Relaxed structures: NbZrO4

In NbZrO4, every Zr atom was replaced by Ti, Ge or Sn. Each began in the structure of NbZrO4, and the atoms and the lattice relaxed within its symmetry.

NbZrO4 (Pc), relaxed in PBEsol (VASP):
{"group": "Pc", "cell": {"a": 4.979, "b": 5.168, "c": 5.031, "beta": 90.58}, "sites": [["Nb", "2a", 0.7317, 0.2068, 0.2438], ["O", "2a", 0.0623, 0.3841, 0.3774], ["O", "2a", 0.4571, 0.0082, 0.4745], ["O", "2a", 0.5522, 0.4898, 0.9845], ["O", "2a", 0.9293, 0.1114, 0.9087], ["Zr", "2a", 0.2674, 0.287, 0.7372]]}

NbTiO4 (Pc), spin-polarized, relaxed in PBEsol (VASP):
{"group": "Pc", "cell": {"a": 4.801, "b": 5.049, "c": 4.874, "beta": 90.88}, "sites": [["Nb", "2a", 0.7323, 0.2126, 0.2547], ["O", "2a", 0.0669, 0.3821, 0.1129], ["O", "2a", 0.4528, 0.0137, 0.0136], ["O", "2a", 0.5461, 0.4858, 0.515], ["O", "2a", 0.933, 0.1198, 0.6155], ["Ti", "2a", 0.2688, 0.2939, 0.7624]]}

NbGeO4 (Pc), held on the lattice of NbZrO4, relaxed in PBEsol (VASP):
{"group": "Pc", "cell": {"a": 4.979, "b": 5.168, "c": 5.031, "beta": 90.58}, "sites": [["Ge", "2a", 0.25, 0.3516, 0.7044], ["Nb", "2a", 0.7501, 0.1535, 0.2041], ["O", "2a", 0.0401, 0.3783, 0.378], ["O", "2a", 0.4594, 0.3778, 0.0308], ["O", "2a", 0.5186, 0.1321, 0.5499], ["O", "2a", 0.9818, 0.1319, 0.8589]]}
